Relaxed structures: BaB2ZrO6

Biaxial strain was applied to BaB2ZrO6 in the (0001) plane. Positive strain is tensile. The atoms and the rest of the lattice relaxed, so that the only stress is the imposed one.

BaB2ZrO6 (R-3), +1% biaxial strain in the (0001) plane, relaxed in PBEsol (GPAW):
{"group": "R-3", "cell": {"a": 5.221, "c": 16.57}, "sites": [["B", "6c", 0, 0, 0.239], ["Ba", "3a", 0, 0, 0], ["O", "18f", 0.034, 0.467, 0.9071], ["Zr", "3b", 0, 0, 0.5]]}

BaB2ZrO6 (R-3), +2% biaxial strain in the (0001) plane, relaxed in PBEsol (GPAW):
{"group": "R-3", "cell": {"a": 5.273, "c": 16.344}, "sites": [["B", "6c", 0, 0, 0.2392], ["Ba", "3a", 0, 0, 0], ["O", "18f", 0.0351, 0.4736, 0.9071], ["Zr", "3b", 0, 0, 0.5]]}

BaB2ZrO6 (R-3), +2% biaxial strain in the (0001) plane, other dimensions held, relaxed in PBEsol (GPAW):
{"group": "R-3", "cell": {"a": 5.273, "c": 16.824}, "sites": [["B", "6c", 0, 0, 0.2376], ["Ba", "3a", 0, 0, 0], ["O", "18f", 0.0351, 0.4708, 0.9058], ["Zr", "3b", 0, 0, 0.5]]}
